Computed properties of BaGdO2 (R-3m)

The starting structure is a calculated one from the Alexandria database (agm001929490).

The geometry is from PBEsol (our DFT code, 420 eV cutoff) under symmetry constraints. Single-point runs followed with the hybrid HSE06 (our DFT code) and MS1 (VASP). Values from the machine-learned potential SevenNet-l3i5 follow a separate relaxation.

Computing times, on virtual CPUs of a shared AMD EPYC server
Method | k-points | One run
PBEsol (our DFT code) | 13×13×13 | 72 s on 1 CPU
MS1 (VASP) | 13×13×13 | not given
r2SCAN (VASP) | 13×13×13 | not given
HSE06 (our DFT code) | 12×12×12 | 46 s on 16 CPUs
SevenNet-l3i5 | n/a | under 1 s on 1 CPU
One run is the wall time to compute the 4-atom cell from scratch, at fixed geometry with those k-points, plus any analysis of its bands, orbitals and charges, which differs between methods.

PBEsol: Without U the 4f levels lie too near the Fermi level. HSE06: An open 4f shell can settle in one of several states, which need not be the lowest. MS1: Without U the 4f levels lie too near the Fermi level. HSE06 tends to make a metal's bands too wide and its moments too large, so a GGA is often nearer to measurement. MS1 is a meta-GGA “made simple”, with one fitted parameter. The density of states is a broadened average over interpolated bands, and can be 20% or more from the value at the Fermi level itself. Bulk BaGdO2 was computed with parallel spins. At its relaxed geometry under PBEsol, the lower of two antiparallel starts ends within 15 meV per magnetic atom, so the true order is left open.

The crystal is trigonal (R-3m). Its primitive cell in POSCAR format:
BaGdO2
1.0
3.545 0 0
-1.7725 -3.0701 0
0 2.0467 -6.1738
O Ba Gd
2 1 1
Direct
0.769 0.538 0.307
0.231 0.462 0.693
0 0 0
0.5 0 0.5

At 0 K, PBEsol finds no imaginary vibration at the zone centre.

Property | Method and value
Formation energy (eV/atom) | PBEsol gives −2.860, SevenNet-l3i5 gives −2.670
Spin moment per atom (μB) | PBEsol gives 1.71, HSE06 gives 1.76, MS1 gives 1.76
Volume per atom (Å³) | PBEsol gives 16.80, SevenNet-l3i5 gives 18.39
Bulk modulus (GPa) | PBEsol gives 108, SevenNet-l3i5 gives 84
Density of states at E_F (states/eV per atom) | PBEsol gives 0.37, HSE06 gives 0.24, MS1 gives 0.30
Shear modulus (GPa) | PBEsol gives 66, SevenNet-l3i5 gives 42
Debye temperature from elasticity (K) | PBEsol gives 368, SevenNet-l3i5 gives 301

It has no band gap in PBEsol, and the states at the Fermi level are mainly Ba d and Gd f. It has none in HSE06 either.